Relaxed structures from a DFT study of Fe on Al's site in AlF3 (R-3c)

They can include metastable forms and reference structures, such as a clean host or a free molecule. Learned potentials proposed many of the starting structures, and made any amorphous part.

A periodic cell (15 Al, 48 F and 1 Fe atoms, charge -1, net moment 4 μB), relaxed in DD-RSH-CAM:
64
Lattice="-4.884 -8.4593 0 -9.768 0 0 -4.884 -2.8198 -8.323" pbc="T T T"
F -14.386 -9.875 -7.274
F -16.011 -7.986 -7.273
F -11.111 -8.036 -7.325
F -13.56 -7.521 -7.276
F -7.017 -5.607 -7.323
F -11.167 -3.283 -7.326
F -8.677 -7.398 -7.23
F -11.837 -5.704 -7.227
F -8.775 -3.809 -7.232
F -9.26 -9.755 -7.145
F -13.589 -4.019 -7.15
F -6.424 -3.16 -7.148
Al -14.65 -8.459 -6.245
Al -9.749 -8.435 -6.222
Al -12.2 -4.254 -6.222
Al -7.347 -4.229 -6.222
F -15.744 -9.384 -5.211
F -10.862 -9.429 -5.228
F -13.3 -8.946 -5.213
F -14.901 -7.046 -5.215
F -10.12 -7.029 -5.202
F -8.383 -5.245 -5.201
F -5.932 -4.693 -5.231
F -10.797 -4.636 -5.198
F -12.505 -2.79 -5.237
F -8.412 -8.817 -5.081
F -13.198 -5.217 -5.081
F -7.68 -2.874 -5.092
Al -14.65 -5.64 -4.163
Al -9.766 -5.64 -4.163
Al -12.208 -1.41 -4.163
Al -7.324 -1.41 -4.163
F -11.852 -8.406 -3.233
F -6.334 -6.062 -3.244
F -11.12 -2.462 -3.244
F -7.026 -8.489 -3.088
F -13.6 -6.586 -3.095
F -8.734 -6.644 -3.127
F -11.149 -6.034 -3.125
F -9.412 -4.25 -3.124
F -4.63 -4.233 -3.111
F -6.231 -2.334 -3.112
F -8.67 -1.85 -3.097
F -3.788 -1.896 -3.115
Al -12.184 -7.05 -2.103
Al -7.332 -7.025 -2.103
Al -9.783 -2.844 -2.104
Al -4.881 -2.82 -2.081
F -13.107 -8.119 -1.177
F -5.942 -7.26 -1.176
F -10.272 -1.524 -1.181
F -10.757 -7.47 -1.093
F -7.694 -5.575 -1.098
F -10.854 -3.882 -1.096
F -3.521 -3.294 -1.052
F -5.146 -1.405 -1.051
F -8.364 -7.997 -1
F -12.515 -5.672 -1.002
F -5.971 -3.758 -1.049
F -8.42 -3.243 -1.001
Al -12.208 -4.23 -0.001
Al -7.324 -4.23 -0.001
Fe -9.766 0 -0.001
Al -4.882 0 -0.001

A periodic cell (15 Al, 48 F and 1 Fe atoms, charge +3, net moment 2 μB), relaxed in DD-RSH-CAM:
64
Lattice="-4.884 -8.4593 0 -9.768 0 0 -4.884 -2.8198 -8.323" pbc="T T T"
Al -7.325 -7.046 -8.321
Fe -14.651 -2.824 -8.321
F -11.052 -8.027 -7.354
F -9.281 -9.968 -7.325
F -14.088 -9.886 -7.278
F -15.908 -7.974 -7.316
F -11.914 -5.624 -7.28
F -6.998 -5.576 -7.302
F -13.727 -3.894 -7.334
F -8.704 -3.758 -7.311
F -11.124 -3.265 -7.325
F -6.264 -3.072 -7.315
F -13.522 -7.561 -7.197
F -8.621 -7.546 -7.2
Al -9.793 -8.353 -6.164
Al -12.112 -4.258 -6.176
Al -7.384 -4.28 -6.172
Al -14.694 -8.238 -6.075
F -15.763 -9.366 -5.277
F -10.907 -9.399 -5.292
F -12.501 -2.805 -5.272
F -7.696 -2.804 -5.253
F -10.18 -6.991 -5.194
F -8.384 -5.285 -5.205
F -13.269 -5.178 -5.212
F -10.751 -4.597 -5.189
F -5.955 -4.583 -5.193
F -13.373 -8.888 -5.118
F -8.472 -8.918 -5.149
F -15.065 -6.915 -5.122
Al -9.763 -5.633 -4.169
Al -7.323 -1.411 -4.154
Al -2.444 -1.413 -4.163
Al -4.885 -5.568 -4.114
F -8.776 -6.677 -3.154
F -11.046 -2.354 -3.19
F -6.199 -2.403 -3.239
F -11.891 -8.436 -3.105
F -6.986 -8.443 -3.102
F -13.587 -6.615 -3.085
F -11.139 -5.973 -3.126
F -6.276 -6.036 -3.058
F -9.348 -4.278 -3.137
F -4.49 -4.244 -3.115
F -3.743 -1.897 -3.076
F -8.64 -1.863 -3.029
Al -12.135 -6.972 -2.155
Al -7.422 -7.023 -2.163
Al -9.738 -2.924 -2.155
Al -4.888 -2.889 -2.13
F -8.395 -8.067 -1.056
F -6.041 -3.825 -1.137
F -10.895 -3.742 -1.108
F -5.302 -1.516 -1.136
F -13.272 -8.22 -1.003
F -10.821 -7.52 -1.032
F -5.8 -7.393 -0.987
F -12.496 -5.714 -0.984
F -7.677 -5.715 -1
F -8.493 -3.278 -0.956
F -3.592 -3.318 -0.976
F -10.25 -1.318 -0.998
Al -4.924 -0.216 -0.169
Al -7.319 -4.241 -0.008

A periodic cell (15 Al, 48 F and 1 Fe atoms, charge +3, net moment 4 μB), relaxed in HSE06:
64
Lattice="-4.884 -8.4593 0 -9.768 0 0 -4.884 -2.8198 -8.323" pbc="T T T"
Al -12.319 -7.151 -8.271
Al -7.323 -7.038 -8.305
F -11.145 -8.126 -7.357
F -11.763 -5.685 -7.393
F -11.286 -3.165 -7.409
F -14.054 -10.183 -7.292
F -9.272 -9.946 -7.329
F -8.735 -7.446 -7.27
F -6.999 -5.551 -7.293
F -13.683 -3.98 -7.281
F -16.011 -8.065 -7.238
F -13.659 -7.449 -7.154
F -8.861 -3.675 -7.166
F -6.389 -3.099 -7.221
Al -12.139 -4.257 -6.275
Al -9.791 -8.393 -6.194
Al -7.268 -4.217 -6.125
Al -14.731 -8.289 -6.028
F -10.822 -9.505 -5.268
F -13.137 -5.38 -5.291
F -10.706 -4.555 -5.293
F -15.667 -9.532 -5.242
F -8.357 -8.843 -5.237
F -10.21 -7.018 -5.198
F -8.304 -5.307 -5.202
F -5.82 -4.532 -5.155
F -12.581 -2.853 -5.218
F -13.299 -8.805 -5.138
F -7.747 -2.828 -5.124
F -15.192 -6.944 -5.01
Al -17.075 -9.858 -4.187
Al -9.767 -5.618 -4.19
Al -14.488 -5.531 -4.182
Al -12.199 -9.849 -4.137
F -11.769 -8.412 -3.157
F -6.87 -8.334 -3.184
F -11.208 -5.914 -3.164
F -9.33 -4.234 -3.161
F -4.25 -4.143 -3.23
F -6.231 -2.473 -3.173
F -8.737 -6.673 -3.136
F -13.671 -6.641 -3.079
F -11.152 -2.389 -3.102
F -3.812 -1.659 -3.101
F -8.692 -1.746 -3.015
F -6.315 -5.597 -2.825
Al -4.789 -2.809 -2.209
Al -12.18 -6.989 -2.134
Al -9.736 -2.884 -2.133
Al -7.46 -7.12 -2.021
F -5.944 -4.273 -1.374
F -8.399 -8.322 -1.121
F -13.164 -8.141 -1.102
F -10.732 -7.372 -1.114
F -5.936 -7.345 -1.036
F -12.56 -5.652 -1.006
F -10.8 -3.796 -1.025
F -8.36 -3.258 -1.023
F -3.545 -3.22 -1.015
F -5.394 -1.613 -1.021
F -10.248 -1.338 -0.993
F -7.911 -5.791 -0.899
Al -5.025 -0.124 -0.187
Fe -14.642 -8.456 -0.001

A periodic cell (16 Al and 48 F atoms), relaxed in HSE06:
64
Lattice="-4.884 -8.4593 0 -9.768 0 0 -4.884 -2.8198 -8.323" pbc="T T T"
Al -17.094 -7.06 -8.322
Al -14.653 -2.83 -8.321
Al -9.77 -2.827 -8.321
F -14.25 -9.868 -7.287
F -9.366 -9.875 -7.286
F -16.073 -8.109 -7.281
F -11.186 -8.107 -7.285
F -13.629 -7.403 -7.269
F -8.747 -7.412 -7.276
F -11.794 -5.638 -7.297
F -6.923 -5.648 -7.285
F -13.63 -3.882 -7.284
F -8.745 -3.886 -7.287
F -11.19 -3.175 -7.273
F -6.306 -3.184 -7.276
Al -14.65 -8.47 -6.243
Al -9.769 -8.47 -6.241
Al -12.211 -4.239 -6.241
Al -7.326 -4.241 -6.242
F -15.675 -9.529 -5.208
F -10.793 -9.526 -5.209
F -13.234 -8.828 -5.197
F -8.349 -8.828 -5.199
F -15.068 -7.066 -5.185
F -10.171 -7.061 -5.198
F -13.231 -5.306 -5.217
F -8.349 -5.294 -5.203
F -10.79 -4.598 -5.202
F -5.908 -4.601 -5.196
F -12.621 -2.833 -5.192
F -7.732 -2.83 -5.201
Al -14.648 -5.65 -4.161
Al -9.772 -5.65 -4.159
Al -12.211 -1.416 -4.158
Al -7.326 -1.418 -4.161
F -11.808 -8.469 -3.12
F -6.912 -8.456 -3.128
F -13.633 -6.701 -3.117
F -8.741 -6.696 -3.123
F -11.189 -6.003 -3.112
F -6.294 -5.988 -3.092
F -9.362 -4.237 -3.124
F -4.466 -4.229 -3.134
F -11.19 -2.467 -3.12
F -6.303 -2.475 -3.127
F -8.745 -1.778 -3.116
F -3.861 -1.763 -3.107
Al -12.21 -7.06 -2.079
Al -7.33 -7.06 -2.074
Al -9.772 -2.829 -2.079
Al -4.886 -2.83 -2.08
F -5.92 -3.903 -1.072
F -13.234 -8.113 -1.044
F -8.349 -8.128 -1.044
F -10.79 -7.415 -1.035
F -5.912 -7.416 -1.033
F -12.62 -5.653 -1.034
F -7.745 -5.659 -1.02
F -10.793 -3.884 -1.044
F -8.349 -3.189 -1.04
F -3.472 -3.191 -1.03
F -10.172 -1.421 -1.036
F -5.297 -1.431 -1.026
Al -7.326 -4.237 0
